Relaxed structures: Mg2AgInTe4

In Mg2AgInTe4, one In atom in 5 was replaced by Sc, Cd or Pb. All runs used one cell of 40 atoms, in which the atoms and the lattice relaxed.

Mg2AgInTe4 (I-42m), relaxed in r2SCAN+rVV10:
{"group": "I-42m", "cell": {"a": 6.484, "c": 12.72}, "sites": [["Ag", "2a", 0, 0, 0], ["In", "2b", 0, 0, 0.5], ["Mg", "4d", 0, 0.5, 0.25], ["Te", "8i", 0.2496, 0.2496, 0.8741]]}

Sc substituting for In in Mg2AgInTe4 (I-42m), 1 in 5, relaxed in r2SCAN:
{"group": "I-4", "cell": {"a": 14.552, "c": 12.828}, "sites": [["Ag", "2a", 0, 0, 0], ["Ag", "8g", 0.099, 0.2987, 0.5001], ["In", "8g", 0.0996, 0.3003, 0.9998], ["Mg", "2c", 0, 0.5, 0.25], ["Mg", "2d", 0, 0.5, 0.75], ["Mg", "8g", 0.0994, 0.7992, 0.249], ["Mg", "8g", 0.1014, 0.7999, 0.7512], ["Sc", "2b", 0, 0, 0.5], ["Te", "8g", 0.0494, 0.148, 0.3733], ["Te", "8g", 0.0499, 0.1502, 0.874], ["Te", "8g", 0.0503, 0.6504, 0.6266], ["Te", "8g", 0.0507, 0.6492, 0.125], ["Te", "8g", 0.2488, 0.7503, 0.3749]]}

Sc substituting for In in Mg2AgInTe4 (I-42m), 1 in 5, relaxed in PBEsol:
{"group": "I-4", "cell": {"a": 14.416, "c": 12.764}, "sites": [["Ag", "2a", 0, 0, 0], ["Ag", "8g", 0.099, 0.2985, 0.5003], ["In", "8g", 0.0995, 0.3002, 0.9997], ["Mg", "2c", 0, 0.5, 0.25], ["Mg", "2d", 0, 0.5, 0.75], ["Mg", "8g", 0.0993, 0.7992, 0.2491], ["Mg", "8g", 0.1015, 0.8001, 0.7511], ["Sc", "2b", 0, 0, 0.5], ["Te", "8g", 0.0487, 0.651, 0.6254], ["Te", "8g", 0.0493, 0.1485, 0.875], ["Te", "8g", 0.0498, 0.1493, 0.3752], ["Te", "8g", 0.0525, 0.6486, 0.1237], ["Te", "8g", 0.2482, 0.2492, 0.6238]]}

Sc substituting for In in Mg2AgInTe4 (I-42m), 1 in 5, relaxed in r2SCAN+rVV10:
{"group": "I-4", "cell": {"a": 14.475, "c": 12.765}, "sites": [["Ag", "2a", 0, 0, 0], ["Ag", "8g", 0.0989, 0.2986, 0.5002], ["In", "8g", 0.0996, 0.3003, 0.9998], ["Mg", "2c", 0, 0.5, 0.25], ["Mg", "2d", 0, 0.5, 0.75], ["Mg", "8g", 0.0994, 0.7992, 0.2488], ["Mg", "8g", 0.1014, 0.7999, 0.7514], ["Sc", "2b", 0, 0, 0.5], ["Te", "8g", 0.0495, 0.1484, 0.3733], ["Te", "8g", 0.0498, 0.1498, 0.8741], ["Te", "8g", 0.05, 0.6506, 0.6266], ["Te", "8g", 0.0511, 0.6489, 0.1248], ["Te", "8g", 0.2488, 0.7507, 0.3751]]}

Cd substituting for In in Mg2AgInTe4 (I-42m), 1 in 5, relaxed in r2SCAN:
{"group": "I-4", "cell": {"a": 14.547, "c": 12.813}, "sites": [["Ag", "2a", 0, 0, 0], ["Ag", "8g", 0.0983, 0.2978, 0.4977], ["Cd", "2b", 0, 0, 0.5], ["In", "8g", 0.1009, 0.3001, 0.9997], ["Mg", "2c", 0, 0.5, 0.25], ["Mg", "2d", 0, 0.5, 0.75], ["Mg", "8g", 0.098, 0.7995, 0.25], ["Mg", "8g", 0.1016, 0.8013, 0.7507], ["Te", "8g", 0.0497, 0.6508, 0.6265], ["Te", "8g", 0.0501, 0.6491, 0.1243], ["Te", "8g", 0.0502, 0.1501, 0.8742], ["Te", "8g", 0.0502, 0.1501, 0.372], ["Te", "8g", 0.248, 0.2491, 0.6247]]}

Cd substituting for In in Mg2AgInTe4 (I-42m), 1 in 5, relaxed in PBEsol:
{"group": "I-4", "cell": {"a": 14.417, "c": 12.743}, "sites": [["Ag", "2a", 0, 0, 0], ["Ag", "8g", 0.0982, 0.2986, 0.4982], ["Cd", "2b", 0, 0, 0.5], ["In", "8g", 0.1011, 0.2999, 0.9998], ["Mg", "2c", 0, 0.5, 0.25], ["Mg", "2d", 0, 0.5, 0.75], ["Mg", "8g", 0.0978, 0.7995, 0.2503], ["Mg", "8g", 0.1018, 0.8017, 0.7503], ["Te", "8g", 0.0483, 0.6513, 0.6253], ["Te", "8g", 0.0496, 0.1483, 0.8752], ["Te", "8g", 0.0505, 0.1512, 0.3745], ["Te", "8g", 0.0515, 0.6488, 0.1231], ["Te", "8g", 0.2463, 0.2498, 0.6237]]}

Cd substituting for In in Mg2AgInTe4 (I-42m), 1 in 5, relaxed in r2SCAN+rVV10:
{"group": "I-4", "cell": {"a": 14.472, "c": 12.742}, "sites": [["Ag", "2a", 0, 0, 0], ["Ag", "8g", 0.0982, 0.298, 0.4979], ["Cd", "2b", 0, 0, 0.5], ["In", "8g", 0.101, 0.3001, 0.9999], ["Mg", "2c", 0, 0.5, 0.25], ["Mg", "2d", 0, 0.5, 0.75], ["Mg", "8g", 0.098, 0.7995, 0.2499], ["Mg", "8g", 0.1015, 0.8013, 0.7507], ["Te", "8g", 0.0494, 0.6509, 0.6264], ["Te", "8g", 0.0501, 0.1498, 0.8744], ["Te", "8g", 0.0503, 0.1503, 0.3723], ["Te", "8g", 0.0504, 0.649, 0.1242], ["Te", "8g", 0.2476, 0.2493, 0.6248]]}

Pb substituting for In in Mg2AgInTe4 (I-42m), 1 in 5, spin-polarized, relaxed in r2SCAN:
{"group": "I-4", "cell": {"a": 14.605, "c": 12.868}, "sites": [["Ag", "2a", 0, 0, 0], ["Ag", "8g", 0.0977, 0.3011, 0.5005], ["In", "8g", 0.1018, 0.3005, 0.9994], ["Mg", "2c", 0, 0.5, 0.25], ["Mg", "2d", 0, 0.5, 0.75], ["Mg", "8g", 0.1003, 0.7979, 0.2458], ["Mg", "8g", 0.1014, 0.7981, 0.7551], ["Pb", "2b", 0, 0, 0.5], ["Te", "8g", 0.0485, 0.6482, 0.1232], ["Te", "8g", 0.0505, 0.1504, 0.8752], ["Te", "8g", 0.0506, 0.6507, 0.628], ["Te", "8g", 0.0533, 0.1589, 0.3641], ["Te", "8g", 0.2475, 0.2476, 0.624]]}

Pb substituting for In in Mg2AgInTe4 (I-42m), 1 in 5, spin-polarized, relaxed in PBEsol:
{"group": "I-4", "cell": {"a": 14.477, "c": 12.797}, "sites": [["Ag", "2a", 0, 0, 0], ["Ag", "8g", 0.0977, 0.3015, 0.5006], ["In", "8g", 0.1018, 0.3002, 0.9993], ["Mg", "2c", 0, 0.5, 0.25], ["Mg", "2d", 0, 0.5, 0.75], ["Mg", "8g", 0.1005, 0.7978, 0.246], ["Mg", "8g", 0.1015, 0.7985, 0.7548], ["Pb", "2b", 0, 0, 0.5], ["Te", "8g", 0.0493, 0.6512, 0.6268], ["Te", "8g", 0.0499, 0.6478, 0.122], ["Te", "8g", 0.0499, 0.1485, 0.8762], ["Te", "8g", 0.0536, 0.1606, 0.3659], ["Te", "8g", 0.2458, 0.2484, 0.6227]]}

Pb substituting for In in Mg2AgInTe4 (I-42m), 1 in 5, spin-polarized, relaxed in r2SCAN+rVV10:
{"group": "I-4", "cell": {"a": 14.53, "c": 12.797}, "sites": [["Ag", "2a", 0, 0, 0], ["Ag", "8g", 0.0974, 0.3011, 0.5007], ["In", "8g", 0.1018, 0.3005, 0.9995], ["Mg", "2c", 0, 0.5, 0.25], ["Mg", "2d", 0, 0.5, 0.75], ["Mg", "8g", 0.1004, 0.7978, 0.2456], ["Mg", "8g", 0.1014, 0.7982, 0.7553], ["Pb", "2b", 0, 0, 0.5], ["Te", "8g", 0.0488, 0.6481, 0.123], ["Te", "8g", 0.0504, 0.1501, 0.8754], ["Te", "8g", 0.0505, 0.6508, 0.6281], ["Te", "8g", 0.0533, 0.1592, 0.3641], ["Te", "8g", 0.247, 0.2477, 0.6239]]}
